Computed properties of La3CoGa3Ge2 (P-62m)

The starting structure is a calculated one from the Alexandria database (agm002263732).

Method
r2SCAN: meta-GGA DFT (our DFT code), gave the structure
HSE06: hybrid DFT (our DFT code), at the r2SCAN geometry
PBEsol: plane-wave DFT (our DFT code), relaxed for itself

Computing times, on virtual CPUs of a shared AMD EPYC server
Method | k-points | One run
r2SCAN (our DFT code) | 5×5×7 | 2 min on 1 CPU
PBEsol (our DFT code) | 5×5×7 | 62 s on 1 CPU
r2SCAN (our DFT code, second run) | 5×5×7 | 80 s on 1 CPU
HSE06 (our DFT code) | 5×5×7 | 98 s on 8 CPUs
PBEsol+DMFT (w2dynamics) | 8×6×6 | not given
One run is the wall time to compute the 9-atom cell from scratch, at fixed geometry with those k-points, plus any analysis of its bands, orbitals and charges, which differs between methods. DMFT's k-points and times are for primitive cells, which can have fewer atoms, and one run covers its bands and all the iterations of its loop.

r2SCAN tends to overstate a metal's moments. HSE06 tends to make a metal's bands too wide and its moments too large, so a GGA is often nearer to measurement. The density of states is a broadened average over interpolated bands, and can be 20% or more from the value at the Fermi level itself. The spins were started parallel, and another order may lie lower.

Structure
The crystal is hexagonal (P-62m). Its primitive cell in extended XYZ format, in Å:
9
Lattice="7.2857 0 0 -3.6428 6.3096 0 0 0 4.3306" pbc="T T T"
Co 0 0 0
Ga 5.707 0 2.165
Ga 0.789 1.367 2.165
Ga -2.854 4.943 2.165
Ge 0 4.206 2.165
Ge 3.643 2.103 2.165
La 2.877 0 0
La 2.204 3.818 0
La -1.438 2.491 0

Properties
Property | r2SCAN | HSE06 | PBEsol
Formation energy (eV/atom) | −0.680 | n/a | −0.674
Spin moment per atom (μB) | 0.05 | 0.08 | 0.02
Volume per atom (Å³) | 22.12 | n/a | 21.18
Bulk modulus (GPa) | n/a | n/a | 76
Density of states at E_F (states/eV per atom) | 0.37 | 0.30 | 0.48
Shear modulus (GPa) | n/a | n/a | 43

It has no band gap in r2SCAN, and the states at the Fermi level are mainly La d and Co d. It has none in HSE06 either. r2SCAN in the program GPAW has no result, as it didn't converge within the allowed steps. PBEsol in the program GPAW has no result, as it didn't converge within the allowed steps. Dynamical mean-field theory (PBEsol+DMFT in w2dynamics; U = 7.3 eV and J = 0.88 eV on Co d; no 4f states) describes the paramagnet at 600 K. Such results depend on U and J. The paramagnet is a Fermi liquid. It has a mass enhancement of 1.2 and no large unscreened d moment.

Stability
At 0 K, PBEsol finds no imaginary vibration at the zone centre.